Relaxed structures: Ga2NP

Films of Ga2NP with (11-20) faces were cut to different thicknesses. Each has the bulk's composition, and bare surfaces. Indices refer to the conventional cell of the ordered crystal (P3m1). The in-plane lattice was held at the bulk's, and all atoms relaxed.

The (11-20) surface of Ga2NP (P3m1), 3.5 Å film, relaxed in PBEsol (VASP):
8
Lattice="5.8386 0 0 0 6.0682 0 0 0 14.7512" pbc="T T F"
P 0.819 3.25 6.01
Ga 2.871 3.29 6.996
N 3.806 4.834 7.269
Ga 5.641 4.808 7.328
Ga 5.641 1.774 7.424
N 3.806 1.8 7.482
Ga 2.871 0.256 7.755
P 0.819 0.216 8.741

The (11-20) surface of Ga2NP (P3m1), 5.3 Å film, relaxed in PBEsol (VASP):
12
Lattice="5.8386 0 0 0 6.0682 0 0 0 16.5025" pbc="T T F"
P 0.75 2.843 6.093
Ga 5.604 4.819 6.665
N 3.759 4.992 6.738
Ga 2.879 3.343 6.862
P 0.826 0.077 8.251
Ga 3.22 0.073 8.251
N 3.691 2.077 8.251
Ga 5.689 2.188 8.251
Ga 2.879 3.343 9.64
Ga 5.604 4.819 9.838
N 3.759 4.992 9.764
P 0.75 2.843 10.409

The (11-20) surface of Ga2NP (P3m1), 7.0 Å film, relaxed in PBEsol (VASP):
16
Lattice="5.8386 0 0 0 6.0682 0 0 0 18.2537" pbc="T T F"
P 0.762 2.907 5.953
Ga 5.608 4.772 6.79
Ga 2.8 3.3 6.993
N 3.769 4.909 6.974
Ga 5.657 2.135 8.002
N 3.693 2.05 8.203
P 0.795 0.071 8.314
Ga 3.191 0.084 8.295
P 0.795 3.105 9.94
Ga 3.191 3.118 9.959
N 3.693 5.084 10.051
Ga 5.657 5.169 10.252
Ga 2.8 0.266 11.261
N 3.769 1.875 11.28
Ga 5.608 1.738 11.464
P 0.762 5.941 12.301
